Crystal record: VMn11B2C2 (Amm2)

The starting structure is that of VRe11B4 (Amm2), with Re replaced by Mn, and the B on one of its sites replaced by C.

VASP relaxed the atoms and the lattice in PBE, with PBE PAW potentials (B, C, V_pv, Mn_pv), a 520 eV cutoff, Gaussian smearing of 0.1 eV and 2×10×10 k-points along the computed cell's own vectors. The spins are collinear and spin–orbit coupling is left out, so no moment has an orbital part. An atom's moment is the part within a sphere round it, so the atoms' moments needn't add up to the cell's. In a test, such moments on V to Ni lay typically 0.2 to 0.4 μB from measured ordered moments. In a test, a search of spin orders like the one below ended with antiparallel spins for three in four known antiferromagnets, and with parallel ones for seven in eight ferromagnets.

Computing times, on virtual CPUs of a shared Intel Xeon server
Method | k-points | Work | Runs | Total CPU time
PBE (VASP) | 2×10×10 | 1 cell of 16 atoms, relaxed | 6 | 38 h
A total includes any relaxation, mostly from another method's geometry, and further runs for band edges, spin states, other properties or references, whose cells and meshes can differ.

The PBE formation energy is against the pure elements, each relaxed by the same method, and has no fitted corrections. In a test on known compounds, such values lay typically 0.05 eV per atom from measured enthalpies, and over 0.18 in one case of ten. It doesn't show whether the crystal is stable against other compounds.

The crystal is orthorhombic, Amm2 (No. 38), with a = 13.120 Å, b = 2.769 Å, c = 8.323 Å. These and the sites are of the conventional cell, and the computed one has 16 atoms.

Element | Site | Position | Spin moment in PBE (μB)
B | 2a | 0, 0, 0.7313 | 0.01
B | 2b | 1/2, 0, 0.7363 | 0.03
C | 4c | 0.2507, 0, 0.2617 | −0.03
V | 2a | 0, 0, 0.4389 | −0.13
Mn | 4c | 0.1009, 0, 0.1401 | 0.08
Mn | 4c | 0.4016, 0, 0.1339 | 0.23
Mn | 4c | 0.1555, 0, 0.8600 | −0.04
Mn | 4c | 0.3444, 0, 0.8600 | −0.11
Mn | 2b | 1/2, 0, 0.4298 | −1.23
Mn | 4c | 0.2508, 0, 0.5762 | 1.82

Property | Method and value
Net spin moment of the 16-atom cell | PBE gives 2.57 μB
Formation energy | PBE gives −0.169 eV/atom
Volume | PBE gives 9.45 Å³ per atom

In PBE the state given has antiparallel spins that don't cancel, and no gap or one of under 0.1 eV. Its spins started with sizes of 2.5 μB on V and 4 μB on Mn. The crystal was first relaxed from a start with parallel spins, and two other patterns of signs were then tried at that geometry. The first state is the one given. The nearest other had antiparallel spins that don't cancel, with a net moment of 1.09 μB for this cell, and lay 4 meV per atom of Mn above it. So small a difference leaves the true order open. The relaxation kept the symmetry of the atoms and their starting spins. Any distortions of under 0.02 Å were then averaged out.